LiIn2Bi (Fm-3m)

LiIn2Bi was modelled from LiAg2Sb (Fm-3m) by replacing Sb by Bi, then replacing Ag by In.

Method
Structure relaxed by PBEsol in the program VASP. Relaxed separately: the machine-learned potential PET-MAD-S 1.6.

Computing times, on virtual CPUs of a shared server
Method | k-points | One run
PBEsol (VASP) | 10×10×10 | 68 s on 1 CPU
PET-MAD-S 1.6 | n/a | under 1 s on 1 CPU
One run is the wall time to compute the 4-atom cell from scratch, at fixed geometry with those k-points, plus any analysis of its bands, orbitals and charges, which differs between methods.

A machine-learned potential finds that this structure, once disturbed, distorts and gains at least 98 meV per atom.

Properties
Formation energy (eV/atom): PBEsol gives −0.100, PET-MAD-S 1.6 gives −0.042
Volume per atom (Å³): PBEsol gives 26.13, PET-MAD-S 1.6 gives 26.63
Highest TO phonon at Γ (cm⁻¹): PBEsol gives 147, PET-MAD-S 1.6 gives 135

It has no band gap in PBEsol.

Stability
At 0 K, PBEsol finds no imaginary vibration at the zone centre, though PET-MAD-S 1.6 finds it unstable against strain.

Structure
data_LiIn2Bi
_symmetry_space_group_name_H-M 'Fm-3m'
_symmetry_Int_Tables_number 225
_cell_length_a 7.477
_cell_length_b 7.477
_cell_length_c 7.477
_cell_angle_alpha 90
_cell_angle_beta 90
_cell_angle_gamma 90
loop_
_atom_site_label
_atom_site_fract_x
_atom_site_fract_y
_atom_site_fract_z
Li1 0 0 0.5
In1 0.25 0.25 0.25
Bi1 0 0 0